Relaxed structures: CuAlSe2

In CuAlSe2, a fraction x of the Se atoms was replaced by S. Every composition used one cell of 8 atoms with 4 of these sites, and the atoms and the lattice relaxed.

CuAlSe2 (P42/m), relaxed in optPBE-vdW (VASP):
{"group": "P4_2/m", "cell": {"a": 5.875, "c": 6.246}, "sites": [["Al", "2e", 0, 0, 0.25], ["Cu", "2c", 0, 0.5, 0], ["Se", "4j", 0.1998, 0.7475, 0.5]]}

CuAlSe2 (P42/m), relaxed in r2SCAN+D4 (our DFT code):
{"group": "P4_2/m", "cell": {"a": 5.747, "c": 6.104}, "sites": [["Al", "2e", 0, 0, 0.25], ["Cu", "2c", 0, 0.5, 0], ["Se", "4j", 0.2016, 0.7432, 0.5]]}

CuAlSe2 (P42/m), relaxed in optB88-vdW (CP2K):
{"group": "P4_2/m", "cell": {"a": 5.817, "c": 6.244}, "sites": [["Al", "2e", 0, 0, 0.25], ["Cu", "2c", 0, 0.5, 0], ["Se", "4j", 0.1976, 0.7433, 0.5]]}

Cu2Al2Se3S (Pm), relaxed in PBEsol (our DFT code):
{"group": "Pm", "cell": {"a": 5.641, "b": 6.063, "c": 5.649, "beta": 91.54}, "sites": [["Al", "2c", 0.0032, 0.248, 0.9985], ["Cu", "1a", 0.4885, 0, 0.0014], ["Cu", "1b", 0.0033, 0.5, 0.4908], ["S", "1a", 0.1894, 0, 0.7613], ["Se", "1a", 0.7988, 0, 0.262], ["Se", "1b", 0.2732, 0.5, 0.2025], ["Se", "1b", 0.7405, 0.5, 0.7851]]}

Cu2Al2Se3S (Pm), relaxed in optPBE-vdW (VASP):
{"group": "Pm", "cell": {"a": 5.825, "b": 6.18, "c": 5.827, "beta": 91.79}, "sites": [["Al", "2c", 0.0025, 0.2477, 0.9982], ["Cu", "1a", 0.4884, 0, 0.9994], ["Cu", "1b", 0.008, 0.5, 0.4949], ["S", "1a", 0.1849, 0, 0.7708], ["Se", "1a", 0.8006, 0, 0.2516], ["Se", "1b", 0.2633, 0.5, 0.2003], ["Se", "1b", 0.7498, 0.5, 0.7867]]}

CuAlSeS (Pm), relaxed in PBEsol (our DFT code):
{"group": "Pm", "cell": {"a": 5.587, "b": 6.009, "c": 5.613, "beta": 90.03}, "sites": [["Al", "2c", 0.9952, 0.25, 0.0015], ["Cu", "1a", 0.5026, 0, 0.0044], ["Cu", "1b", 0.9969, 0.5, 0.4807], ["S", "1a", 0.7988, 0, 0.7642], ["S", "1b", 0.7506, 0.5, 0.189], ["Se", "1a", 0.2016, 0, 0.2722], ["Se", "1b", 0.2591, 0.5, 0.7865]]}

CuAlSeS (Pm), relaxed in optPBE-vdW (VASP):
{"group": "Pm", "cell": {"a": 5.757, "b": 6.114, "c": 5.782, "beta": 90.09}, "sites": [["Al", "2c", 0.9957, 0.25, 0.0011], ["Cu", "1a", 0.5047, 0, 0.0049], ["Cu", "1b", 0.991, 0.5, 0.4843], ["S", "1a", 0.8026, 0, 0.773], ["S", "1b", 0.76, 0.5, 0.1849], ["Se", "1a", 0.2004, 0, 0.2627], ["Se", "1b", 0.2499, 0.5, 0.7881]]}

CuAlSeS (Pm), relaxed in r2SCAN+D4 (our DFT code):
{"group": "Pm", "cell": {"a": 5.627, "b": 5.991, "c": 5.654, "beta": 90.05}, "sites": [["Al", "2c", 0.9954, 0.25, 0.0011], ["Cu", "1a", 0.5037, 0, 0.0039], ["Cu", "1b", 0.9935, 0.5, 0.4838], ["S", "1a", 0.8006, 0, 0.7673], ["S", "1b", 0.7549, 0.5, 0.188], ["Se", "1a", 0.2015, 0, 0.2673], ["Se", "1b", 0.2552, 0.5, 0.7875]]}

CuAlSeS (Pm), relaxed in optB88-vdW (CP2K):
{"group": "Pm", "cell": {"a": 5.685, "b": 6.11, "c": 5.717, "beta": 90.06}, "sites": [["Al", "2c", 0.9954, 0.25, 0.0019], ["Cu", "1a", 0.503, 0, 0.0018], ["Cu", "1b", 0.9921, 0.5, 0.484], ["S", "1a", 0.8059, 0, 0.7682], ["S", "1b", 0.755, 0.5, 0.183], ["Se", "1a", 0.1982, 0, 0.2679], ["Se", "1b", 0.2551, 0.5, 0.7913]]}

Cu2Al2SeS3 (Pm), relaxed in PBEsol (our DFT code):
{"group": "Pm", "cell": {"a": 5.551, "b": 5.957, "c": 5.569, "beta": 91.55}, "sites": [["Al", "2c", 0.0018, 0.248, 0.0032], ["Cu", "1a", 0.5077, 0, 0.0042], ["Cu", "1b", 0, 0.5, 0.4893], ["S", "1a", 0.2006, 0, 0.7653], ["S", "1a", 0.8113, 0, 0.248], ["S", "1b", 0.2462, 0.5, 0.2012], ["Se", "1b", 0.7309, 0.5, 0.7856]]}

Cu2Al2SeS3 (Pm), relaxed in optPBE-vdW (VASP):
{"group": "Pm", "cell": {"a": 5.72, "b": 6.05, "c": 5.722, "beta": 91.98}, "sites": [["Al", "2c", 0.0026, 0.2478, 0.0018], ["Cu", "1a", 0.0079, 0, 0.5052], ["Cu", "1b", 0.4896, 0.5, 0.0018], ["S", "1a", 0.239, 0, 0.8155], ["S", "1a", 0.7742, 0, 0.1969], ["S", "1b", 0.1984, 0.5, 0.2378], ["Se", "1b", 0.7856, 0.5, 0.7392]]}

CuAlS2 (P42/m), relaxed in r2SCAN (our DFT code):
{"group": "P4_2/m", "cell": {"a": 5.67, "c": 5.917}, "sites": [["Al", "2e", 0, 0, 0.25], ["Cu", "2c", 0, 0.5, 0], ["S", "4j", 0.2007, 0.7687, 0.5]]}

CuAlS2 (P42/m), relaxed in optPBE-vdW (VASP):
{"group": "P4_2/m", "cell": {"a": 5.669, "c": 5.988}, "sites": [["Al", "2e", 0, 0, 0.25], ["Cu", "2c", 0, 0.5, 0], ["S", "4j", 0.1978, 0.7633, 0.5]]}

CuAlS2 (P42/m), relaxed in r2SCAN+D4 (our DFT code):
{"group": "P4_2/m", "cell": {"a": 5.539, "c": 5.88}, "sites": [["Al", "2e", 0, 0, 0.25], ["Cu", "2c", 0, 0.5, 0], ["S", "4j", 0.1994, 0.7571, 0.5]]}

CuAlS2 (P42/m), relaxed in optB88-vdW (CP2K):
{"group": "P4_2/m", "cell": {"a": 5.603, "c": 5.984}, "sites": [["Al", "2e", 0, 0, 0.25], ["Cu", "2c", 0, 0.5, 0], ["S", "4j", 0.1949, 0.7584, 0.5]]}
